Relaxed structures: Pb4SSe3

The amount of I in Pb4SSe3 was varied, by putting it in place of one Se atom (site 2 of 2) in cells of 32 and 16 atoms. In each cell the atoms and the lattice relaxed.

I substituting for Se (site 2 of 2) in Pb4SSe3 (Pmm2), 8.33% I, relaxed in rev-vdW-DF2 (VASP):
{"group": "Fmm2", "cell": {"a": 17.379, "b": 24.615, "c": 8.727}, "sites": [["I", "4a", 0, 0, 0.8127], ["Pb", "8c", 0, 0.1272, 0.3123], ["Pb", "8c", 0, 0.1372, 0.8125], ["Pb", "8d", 0.1317, 0, 0.5425], ["Pb", "8d", 0.1317, 0, 0.0823], ["Pb", "16e", 0.1264, 0.2499, 0.5601], ["Pb", "16e", 0.2493, 0.1296, 0.8124], ["S", "8b", 0.25, 0.25, 0.3144], ["S", "8c", 0, 0.2479, 0.3147], ["Se", "4a", 0, 0, 0.3126], ["Se", "8d", 0.2441, 0, 0.8127], ["Se", "16e", 0.1249, 0.1253, 0.5627], ["Se", "16e", 0.1249, 0.1253, 0.0628]]}

I substituting for Se (site 2 of 2) in Pb4SSe3 (Pmm2), 16.7% I, relaxed in rev-vdW-DF2 (VASP):
{"group": "Fmm2", "cell": {"a": 8.788, "b": 24.698, "c": 8.786}, "sites": [["I", "4a", 0, 0, 0.8131], ["Pb", "8b", 0.25, 0.25, 0.0621], ["Pb", "8c", 0, 0.1254, 0.3123], ["Pb", "8c", 0, 0.1402, 0.8124], ["Pb", "8d", 0.2495, 0, 0.5625], ["S", "8c", 0, 0.2474, 0.3129], ["Se", "4a", 0, 0, 0.3124], ["Se", "16e", 0.25, 0.1251, 0.5626]]}
